BaHfCr2O7 (Imma)

This crystal was derived from BaZrTi2O7 (Imma; itself made from Y2Mo2O7 by substitution) by replacing Zr by Hf, then replacing Ti by Cr.

Method
The geometry is from r2SCAN (500 eV cutoff) under symmetry constraints. Values from PBEsol follow a separate relaxation.

Computing times, on virtual CPUs of a shared Intel Xeon (Granite Rapids) server
Method | k-points | One run
r2SCAN | 6×6×6 | 2.2 min on 8 CPUs
PBEsol | 6×6×6 | 1.7 min on 6 CPUs
r2SCAN (second run) | 6×6×6 | 6.2 min on 4 CPUs
HSE06 | 3×3×3 | 9.3 min on 8 CPUs
One run is the wall time to compute the 22-atom cell from scratch, at fixed geometry with those k-points, plus any analysis of its bands, orbitals and charges, which differs between methods.

r2SCAN often misses the gap of magnetic compounds like this one. The density of states is a broadened average over interpolated bands, and can be 20% or more from the value at the Fermi level itself. Bulk BaHfCr2O7 was computed with parallel spins. At its relaxed geometry under PBEsol, the lower of two antiparallel starts ends about 85 meV per magnetic atom higher, and no other order was tried.

Structure
The crystal is orthorhombic (Imma). Its primitive cell in POSCAR format:
BaHfCr2O7
1.0
-3.3809 3.6587 5.3062
3.3809 -3.6587 5.3062
3.3809 3.6587 -5.3062
O Cr Hf Ba
14 4 2 2
Direct
0.1774 0.4274 0.75
0.8226 0.5726 0.25
0.8283 0.6476 0.7055
0.5579 0.8772 0.2055
0.8283 0.1228 0.1807
0.8015 0.0515 0.75
0.4808 0.7308 0.75
0.4421 0.6476 0.3193
0.4421 0.1228 0.7945
0.5192 0.2692 0.25
0.1985 0.9485 0.25
0.1717 0.8772 0.8193
0.5579 0.3524 0.6807
0.1717 0.3524 0.2945
0 0 0
0.5 0 0.5
0.5 0.5 0.5
0.5 0 0
0.5 0.5 0
0 0.5 0.5
0 0 0.5
0 0.5 0

Properties
Method | Formation energy (eV/atom) | Spin moment per atom (μB) | Volume per atom (Å³) | Density of states within 0.4 eV of E_F (states/eV per atom)
r2SCAN | −2.646 | 0.36 | 11.93 | 0.23
PBEsol | −2.446 | 0.36 | 11.70 | 0.27

It has no band gap in r2SCAN.

Stability
At 0 K, the machine-learned potential PET-OMat-S finds it unstable, with imaginary vibration at the zone centre (down to 518i cm⁻¹).